Relaxed structures: LaY2ScIn4

One point defect at a time was put into LaY2ScIn4: Sc vacancy; In-on-Y antisite. The perfect cell has 32 atoms. Its lattice was held, and the atoms relaxed.

LaY2ScIn4 (R-3m), relaxed in r2SCAN+SOC:
{"group": "R-3m", "cell": {"a": 5.311, "c": 26.234}, "sites": [["In", "6c", 0, 0, 0.1289], ["In", "6c", 0, 0, 0.3799], ["La", "3a", 0, 0, 0], ["Sc", "3b", 0, 0, 0.5], ["Y", "6c", 0, 0, 0.2487]]}

A neutral Sc vacancy in LaY2ScIn4 (R-3m), 32-atom cell, relaxed in r2SCAN:
{"group": "R-3m", "cell": {"a": 10.626, "c": 26.234}, "sites": [["In", "6c", 0, 0, 0.1168], ["In", "6c", 0, 0, 0.37], ["In", "18h", 0.001, 0.5005, 0.8796], ["In", "18h", 0.0041, 0.5021, 0.6287], ["La", "3b", 0, 0, 0.5], ["La", "9d", 0, 0.5, 0.5], ["Sc", "9e", 0, 0.5, 0], ["Y", "6c", 0, 0, 0.2505], ["Y", "18h", 0.0014, 0.5007, 0.7477]]}

A neutral Sc vacancy in LaY2ScIn4 (R-3m), 32-atom cell, relaxed in PBEsol:
{"group": "R-3m", "cell": {"a": 10.491, "c": 25.863}, "sites": [["In", "6c", 0, 0, 0.1155], ["In", "6c", 0, 0, 0.3701], ["In", "18h", 0.0013, 0.5007, 0.8794], ["In", "18h", 0.0071, 0.5036, 0.6289], ["La", "3b", 0, 0, 0.5], ["La", "9d", 0, 0.5, 0.5], ["Sc", "9e", 0, 0.5, 0], ["Y", "6c", 0, 0, 0.2503], ["Y", "18h", 0.0002, 0.5001, 0.2515]]}

A neutral Sc vacancy in LaY2ScIn4 (R-3m), 32-atom cell, relaxed in r2SCAN+SOC:
{"group": "R-3m", "cell": {"a": 10.622, "c": 26.234}, "sites": [["In", "6c", 0, 0, 0.1299], ["In", "6c", 0, 0, 0.3832], ["In", "18h", 0.0009, 0.5005, 0.3797], ["In", "18h", 0.0041, 0.5021, 0.1287], ["La", "3a", 0, 0, 0], ["La", "9e", 0, 0.5, 0], ["Sc", "9d", 0, 0.5, 0.5], ["Y", "6c", 0, 0, 0.2495], ["Y", "18h", 0.0015, 0.5007, 0.2477]]}

A neutral In-on-Y antisite in LaY2ScIn4 (R-3m), 32-atom cell, relaxed in r2SCAN (doubtful: the result may have an error that comes from the set-up or the analysis):
{"group": "R3m", "cell": {"a": 10.626, "c": 26.234}, "sites": [["In", "3a", 0, 0, 0.1351], ["In", "3a", 0, 0, 0.2513], ["In", "3a", 0, 0, 0.398], ["In", "3a", 0, 0, 0.6366], ["In", "3a", 0, 0, 0.878], ["In", "9b", 0.006, 0.503, 0.8685], ["In", "9b", 0.0108, 0.5054, 0.6137], ["In", "9b", 0.0133, 0.5067, 0.1272], ["In", "9b", 0.0177, 0.5088, 0.3752], ["La", "3a", 0, 0, 0.0044], ["La", "9b", 0.0357, 0.5178, 0.9958], ["Sc", "3a", 0, 0, 0.5142], ["Sc", "9b", 0.1673, 0.3345, 0.8311], ["Y", "3a", 0, 0, 0.7593], ["Y", "9b", 0.0118, 0.5059, 0.2479], ["Y", "9b", 0.0123, 0.5062, 0.7483]]}

A neutral In-on-Y antisite in LaY2ScIn4 (R-3m), 32-atom cell, relaxed in PBEsol (doubtful: the result may have an error that comes from the set-up or the analysis):
{"group": "R3m", "cell": {"a": 10.491, "c": 25.863}, "sites": [["In", "3a", 0, 0, 0.1363], ["In", "3a", 0, 0, 0.378], ["In", "3a", 0, 0, 0.635], ["In", "3a", 0, 0, 0.7526], ["In", "3a", 0, 0, 0.8969], ["In", "9b", 0.0068, 0.5034, 0.3685], ["In", "9b", 0.0109, 0.5055, 0.1142], ["In", "9b", 0.0125, 0.5063, 0.6269], ["In", "9b", 0.0175, 0.5087, 0.8752], ["La", "3a", 0, 0, 0.5046], ["La", "9b", 0.0335, 0.5168, 0.4959], ["Sc", "3a", 0, 0, 0.0137], ["Sc", "9b", 0.1673, 0.3346, 0.3312], ["Y", "3a", 0, 0, 0.2592], ["Y", "9b", 0.012, 0.506, 0.7481], ["Y", "9b", 0.0121, 0.5061, 0.2479]]}

A neutral In-on-Y antisite in LaY2ScIn4 (R-3m), 32-atom cell, relaxed in r2SCAN+SOC (doubtful: the result may have an error that comes from the set-up or the analysis):
{"group": "R3m", "cell": {"a": 10.622, "c": 26.234}, "sites": [["In", "3a", 0, 0, 0.1367], ["In", "3a", 0, 0, 0.3779], ["In", "3a", 0, 0, 0.6351], ["In", "3a", 0, 0, 0.7512], ["In", "3a", 0, 0, 0.8982], ["In", "9b", 0.0061, 0.503, 0.3685], ["In", "9b", 0.0107, 0.5053, 0.1136], ["In", "9b", 0.0133, 0.5067, 0.6272], ["In", "9b", 0.0177, 0.5088, 0.8752], ["La", "3a", 0, 0, 0.5044], ["La", "9b", 0.0357, 0.5179, 0.4958], ["Sc", "3a", 0, 0, 0.0143], ["Sc", "9b", 0.1673, 0.3345, 0.331], ["Y", "3a", 0, 0, 0.2593], ["Y", "9b", 0.0118, 0.5059, 0.7479], ["Y", "9b", 0.0124, 0.5062, 0.2483]]}
